Relaxed structures: Ba2LaNbO6

In Ba2LaNbO6, one Ba atom in 6 was replaced by Ca, Sc or Lu. All runs used one cell of 30 atoms, in which the atoms and the lattice relaxed.

Ba2LaNbO6 (C2/m), relaxed in SOGGA11 (VASP):
{"group": "C2/m", "cell": {"a": 10.556, "b": 6.15, "c": 6.141, "beta": 124.92}, "sites": [["Ba", "4i", 0.2475, 0, 0.7368], ["La", "2a", 0, 0, 0], ["Nb", "2d", 0, 0.5, 0.5], ["O", "4i", 0.2264, 0.5, 0.7946], ["O", "8j", 0.0376, 0.2695, 0.3113]]}

Ba2LaNbO6 (C2/m), relaxed in r2SCAN+D3(BJ)-ATM (our DFT code):
{"group": "C2/m", "cell": {"a": 10.505, "b": 6.076, "c": 6.161, "beta": 125.15}, "sites": [["Ba", "4i", 0.2478, 0, 0.7409], ["La", "2a", 0, 0, 0], ["Nb", "2d", 0, 0.5, 0.5], ["O", "4i", 0.2264, 0.5, 0.7998], ["O", "8j", 0.0406, 0.2685, 0.3157]]}

Ca substituting for Ba in Ba2LaNbO6 (C2/m), 1 in 6, relaxed in r2SCAN (our DFT code):
30
Lattice="-3.4859 0 4.9831 6.9344 0 5.0319 5.2101 9.1337 0.0244" pbc="T T T"
La 0.035 0 0.041
Ba 1.728 2.984 1.268
O 4.555 4.819 1.429
O 4.564 7.656 1.832
Nb 3.432 0 2.497
Nb 3.495 6.109 2.526
O 2.147 1.309 3.368
O 2.472 4.589 3.353
O 7.357 7.825 3.392
Ca 0.094 0 3.572
O 2.343 7.383 3.581
Ba 5.243 3.152 3.73
O 4.711 0 4.032
O -0.402 3.186 3.986
O 4.808 5.947 4.01
La 1.744 2.99 4.985
La 6.954 6.144 5.009
O -1.144 0 5.737
O 3.893 2.869 6.033
O 9.103 6.264 6.057
Ba 3.452 6.15 6.275
Ba 3.477 0 6.401
O 6.279 4.314 6.436
O 0.991 1.489 6.692
O 6.201 7.644 6.716
O 6.288 1.478 6.84
Nb 5.219 3.025 7.533
O 4.196 4.545 8.36
O 4.067 1.751 8.588
Ba 6.967 5.981 8.738

Ca substituting for Ba in Ba2LaNbO6 (C2/m), 1 in 6, relaxed in PBEsol (our DFT code):
30
Lattice="-3.457 0 4.9499 6.8768 0 4.9983 5.1669 9.0674 0.0242" pbc="T T T"
La 0.03 0 0.044
Ba 1.709 2.945 1.265
O 4.54 4.786 1.42
O 4.544 7.607 1.833
Nb 3.405 0 2.487
Nb 3.465 6.065 2.506
O 2.117 1.304 3.344
O 2.43 4.544 3.306
O 7.284 7.764 3.369
Ca 0.097 0 3.552
O 2.304 7.33 3.552
Ba 5.202 3.14 3.699
O 4.669 0 4.024
O -0.41 3.176 3.98
O 4.757 5.891 4.004
La 1.732 2.972 4.952
La 6.898 6.096 4.977
O -1.132 0 5.691
O 3.875 2.83 5.967
O 9.042 6.237 5.991
Ba 3.419 6.122 6.239
Ba 3.446 0 6.365
O 6.25 4.282 6.394
O 0.994 1.488 6.655
O 6.161 7.579 6.679
O 6.253 1.461 6.807
Nb 5.175 3.003 7.48
O 4.139 4.523 8.281
O 4.014 1.738 8.526
Ba 6.911 5.928 8.673

Ca substituting for Ba in Ba2LaNbO6 (C2/m), 1 in 6, relaxed in r2SCAN+D3(BJ)-ATM (our DFT code):
30
Lattice="-3.4789 0 4.9735 6.9164 0 5.0193 5.1977 9.11 0.0229" pbc="T T T"
La 0.034 0 0.043
Ba 1.724 2.977 1.263
O 4.545 4.806 1.424
O 4.554 7.638 1.83
Nb 3.422 0 2.491
Nb 3.487 6.094 2.519
O 2.463 4.575 3.343
O 2.137 1.306 3.357
O 7.335 7.804 3.38
Ca 0.089 0 3.568
O 2.334 7.364 3.573
Ba 5.228 3.144 3.721
O 4.698 0 4.026
O -0.402 3.179 3.981
O 4.795 5.931 4.004
La 1.739 2.981 4.974
La 6.937 6.129 4.997
O -1.138 0 5.719
O 3.884 2.86 6.015
O 9.081 6.25 6.038
Ba 3.443 6.133 6.259
Ba 3.466 0 6.388
O 6.264 4.304 6.42
O 0.989 1.487 6.679
O 6.187 7.623 6.702
O 6.273 1.472 6.826
Nb 5.205 3.016 7.516
O 4.182 4.535 8.339
O 4.053 1.746 8.569
Ba 6.947 5.966 8.718

Ca substituting for Ba in Ba2LaNbO6 (C2/m), 1 in 6, relaxed in HSE06 (our DFT code):
30
Lattice="-3.4735 0 4.9634 6.9184 0 5.0182 5.196 9.1152 0.0274" pbc="T T T"
La 0.036 0 0.039
Ba 1.72 2.971 1.269
O 4.545 4.814 1.43
O 4.546 7.635 1.824
Nb 3.429 0 2.493
Nb 3.485 6.095 2.519
O 2.464 4.582 3.338
O 2.155 1.308 3.362
O 7.351 7.807 3.39
Ca 0.103 0 3.557
O 2.339 7.365 3.569
Ba 5.234 3.147 3.719
O 4.697 0 4.017
O -0.404 3.179 3.971
O 4.792 5.936 3.998
La 1.741 2.988 4.969
La 6.937 6.128 4.996
O -1.149 0 5.731
O 3.887 2.866 6.015
O 9.083 6.249 6.043
Ba 3.443 6.144 6.26
Ba 3.476 0 6.378
O 6.267 4.301 6.421
O 0.993 1.478 6.663
O 6.189 7.637 6.69
O 6.269 1.48 6.815
Nb 5.208 3.02 7.51
O 4.187 4.533 8.329
O 4.062 1.751 8.559
Ba 6.956 5.968 8.71

Sc substituting for Ba in Ba2LaNbO6 (C2/m), 1 in 6, spin-polarized, relaxed in r2SCAN (our DFT code):
30
Lattice="-3.3852 0 4.9927 6.9053 0 5.1598 5.1452 9.1152 0.0835" pbc="T T T"
Ba 1.7 3.117 1.302
O 4.472 4.762 1.434
O 4.55 7.728 1.993
Nb 3.464 6.062 2.621
Nb 3.525 0 2.716
O 1.967 1.249 3.256
O 7.112 7.866 3.339
Sc 0.192 0 3.363
O 2.49 4.504 3.471
O 2.281 7.337 3.692
Ba 5.228 3.219 3.872
O -0.343 3.225 3.989
O 4.802 5.89 4.073
O 4.581 0 4.252
La -3.089 0 5.061
O -0.752 0 5.12
La 1.739 2.878 5.054
La 6.884 6.237 5.138
O 3.868 2.887 6.194
O 9.014 6.229 6.277
Ba 3.46 5.998 6.379
O 6.232 4.353 6.51
Ba 3.68 0 6.699
O 1.037 1.479 6.898
O 6.183 7.637 6.981
O 6.31 1.388 7.069
Nb 5.224 3.053 7.698
O 4.251 4.611 8.547
O 4.041 1.778 8.768
Ba 6.988 5.896 8.948

Sc substituting for Ba in Ba2LaNbO6 (C2/m), 1 in 6, spin-polarized, relaxed in PBEsol (our DFT code) (doubtful):
30
Lattice="-3.3611 0 4.9317 6.8584 0 5.0982 5.1098 9.0629 0.0833" pbc="T T T"
Ba 1.695 3.049 1.284
O 4.477 4.767 1.405
O 4.518 7.695 1.991
Nb 3.477 0 2.648
Nb 3.446 6.029 2.581
O 1.933 1.241 3.24
O 7.043 7.822 3.323
Sc 0.178 0 3.373
O 2.474 4.477 3.393
O 2.268 7.29 3.655
Ba 5.201 3.207 3.812
O -0.335 3.216 3.96
O 4.775 5.846 4.043
O 4.561 0 4.185
La -3.123 0 5.002
La 1.743 2.876 4.992
La 6.853 6.187 5.075
O -0.778 0 5.151
O 3.861 2.834 6.092
O 8.97 6.229 6.175
Ba 3.444 6.014 6.299
O 6.225 4.296 6.42
Ba 3.636 0 6.603
O 1.022 1.5 6.804
O 6.132 7.563 6.887
O 6.267 1.368 7.006
Nb 5.194 3.034 7.596
O 4.223 4.586 8.408
O 4.017 1.773 8.67
Ba 6.95 5.856 8.827

Sc substituting for Ba in Ba2LaNbO6 (C2/m), 1 in 6, spin-polarized, relaxed in r2SCAN+D3(BJ)-ATM (our DFT code):
30
Lattice="-3.3805 0 4.9749 6.8889 0 5.1369 5.1347 9.0961 0.081" pbc="T T T"
Ba 1.697 3.106 1.29
O 4.466 4.756 1.421
O 4.535 7.716 1.988
Nb 3.457 6.05 2.608
Nb 3.51 0 2.686
O 1.955 1.246 3.238
O 7.089 7.85 3.319
Sc 0.185 0 3.363
O 2.486 4.493 3.453
O 2.277 7.321 3.683
Ba 5.217 3.212 3.854
O -0.341 3.217 3.977
O 4.793 5.879 4.058
O 4.567 0 4.227
La -3.092 0 5.049
La 1.738 2.87 5.031
O -0.747 0 5.135
La 6.873 6.226 5.112
O 3.86 2.875 6.164
O 8.994 6.221 6.245
Ba 3.451 5.99 6.346
O 6.22 4.34 6.477
Ba 3.664 0 6.669
O 1.035 1.483 6.87
O 6.289 1.38 7.044
O 6.17 7.613 6.951
Nb 5.211 3.046 7.664
O 4.24 4.603 8.509
O 4.032 1.775 8.739
Ba 6.971 5.885 8.909

Sc substituting for Ba in Ba2LaNbO6 (C2/m), 1 in 6, spin-polarized, relaxed in HSE06 (our DFT code):
30
Lattice="-3.3691 0 4.9807 6.8897 0 5.159 5.1294 9.1035 0.0892" pbc="T T T"
Ba 1.684 3.125 1.317
O 4.455 4.735 1.445
O 4.55 7.713 1.981
Nb 3.454 6.05 2.626
Nb 3.523 0 2.727
Sc 0.202 0 3.339
O 1.97 1.246 3.253
O 7.1 7.858 3.342
O 2.478 4.501 3.478
O 2.272 7.333 3.676
Ba 5.223 3.212 3.875
O -0.346 3.228 3.976
O 4.783 5.876 4.065
O 4.554 0 4.255
La -3.057 0 5.038
O -0.748 0 5.074
La 1.736 2.883 5.053
La 6.865 6.221 5.143
O 3.872 2.883 6.193
O 9.001 6.221 6.282
Ba 3.445 5.978 6.387
O 6.216 4.368 6.515
Ba 3.689 0 6.691
O 1.043 1.461 6.89
O 6.173 7.643 6.979
O 6.311 1.391 7.05
Nb 5.214 3.053 7.696
O 4.238 4.603 8.548
O 4.033 1.771 8.746
Ba 6.983 5.892 8.945

Lu substituting for Ba in Ba2LaNbO6 (C2/m), 1 in 6, relaxed in r2SCAN (our DFT code):
30
Lattice="-3.4343 0 4.9382 6.9334 0 5.0568 5.1838 9.175 0.0593" pbc="T T T"
La 0.025 0 0.031
Ba 1.725 2.966 1.257
O 4.566 4.896 1.378
O 4.589 7.789 1.974
Nb 3.444 0 2.515
Nb 3.494 6.123 2.552
O 1.998 1.263 3.333
O 2.528 4.573 3.335
O 7.182 7.912 3.392
Lu 0.13 0 3.506
O 2.333 7.384 3.652
Ba 5.261 3.23 3.755
O -0.338 3.212 3.958
O 4.846 5.963 4.017
O 4.645 0 4.058
La 1.781 3 4.984
La 6.965 6.175 5.043
O -0.985 0 5.469
O 3.928 2.806 6.043
O 9.112 6.369 6.102
Ba 3.474 6.209 6.254
O 6.316 4.279 6.376
Ba 3.517 0 6.463
O 0.993 1.515 6.705
O 6.177 7.66 6.764
O 6.338 1.386 6.972
Nb 5.244 3.052 7.549
O 4.278 4.602 8.333
O 4.083 1.791 8.649
Ba 7.01 5.945 8.752

Lu substituting for Ba in Ba2LaNbO6 (C2/m), 1 in 6, relaxed in PBEsol (our DFT code):
30
Lattice="-3.4088 0 4.9029 6.8764 0 5.0167 5.1426 9.1146 0.0569" pbc="T T T"
La 0.002 0 0.03
Ba 1.707 2.921 1.251
O 4.551 4.867 1.365
O 4.566 7.739 1.963
Nb 3.413 0 2.498
Nb 3.463 6.085 2.526
O 1.981 1.259 3.318
O 2.493 4.532 3.287
O 7.124 7.856 3.375
Lu 0.127 0 3.493
O 2.299 7.338 3.617
Ba 5.22 3.222 3.718
O -0.343 3.193 3.945
O 4.61 0 4.042
O 4.799 5.922 4.002
La 1.77 2.988 4.949
La 6.913 6.127 5.006
O -0.995 0 5.447
O 3.91 2.765 5.971
O 9.052 6.349 6.028
Ba 3.441 6.194 6.211
O 6.284 4.248 6.325
Ba 3.474 0 6.415
O 0.99 1.514 6.657
O 6.133 7.6 6.714
O 6.3 1.375 6.923
Nb 5.197 3.03 7.486
O 4.227 4.582 8.247
O 4.033 1.776 8.577
Ba 6.954 5.892 8.678

Lu substituting for Ba in Ba2LaNbO6 (C2/m), 1 in 6, relaxed in r2SCAN+D3(BJ)-ATM (our DFT code):
30
Lattice="-3.4292 0 4.929 6.9158 0 5.0423 5.1725 9.1541 0.0566" pbc="T T T"
La 0.014 0 0.027
Ba 1.722 2.953 1.251
O 4.559 4.886 1.373
O 4.578 7.773 1.972
Nb 3.433 0 2.507
Nb 3.485 6.111 2.543
O 1.993 1.26 3.329
O 2.521 4.559 3.321
O 7.166 7.894 3.385
Lu 0.128 0 3.504
O 2.323 7.366 3.643
Ba 5.245 3.224 3.742
O -0.339 3.201 3.953
O 4.833 5.953 4.009
O 4.636 0 4.051
La 1.778 2.996 4.973
La 6.951 6.158 5.03
O -0.992 0 5.461
O 3.921 2.793 6.022
O 9.093 6.361 6.079
Ba 3.466 6.201 6.237
Ba 3.503 0 6.445
O 6.303 4.268 6.358
O 0.989 1.513 6.689
O 6.161 7.641 6.745
O 6.322 1.381 6.957
Nb 5.229 3.043 7.529
O 4.265 4.595 8.307
O 4.066 1.789 8.629
Ba 6.989 5.93 8.727

Lu substituting for Ba in Ba2LaNbO6 (C2/m), 1 in 6, relaxed in HSE06 (our DFT code):
30
Lattice="-3.425 0 4.921 6.917 0 5.0408 5.171 9.1607 0.0599" pbc="T T T"
La 0.017 0 0.023
Ba 1.716 2.949 1.257
O 4.559 4.894 1.383
O 4.574 7.773 1.964
Nb 3.442 0 2.508
Nb 3.483 6.114 2.543
O 2.011 1.262 3.329
O 2.525 4.57 3.321
O 7.181 7.899 3.389
Lu 0.135 0 3.499
O 2.325 7.371 3.634
Ba 5.251 3.233 3.74
O -0.343 3.2 3.946
O 4.629 0 4.041
O 4.828 5.961 4.006
La 1.777 3.005 4.969
La 6.948 6.155 5.029
O -1.004 0 5.469
O 3.924 2.806 6.024
O 9.095 6.354 6.084
Ba 3.462 6.212 6.238
Ba 3.51 0 6.434
O 6.305 4.267 6.364
O 0.995 1.499 6.673
O 6.166 7.661 6.733
O 6.32 1.388 6.945
Nb 5.229 3.047 7.524
O 4.271 4.591 8.301
O 4.072 1.79 8.614
Ba 6.997 5.928 8.721
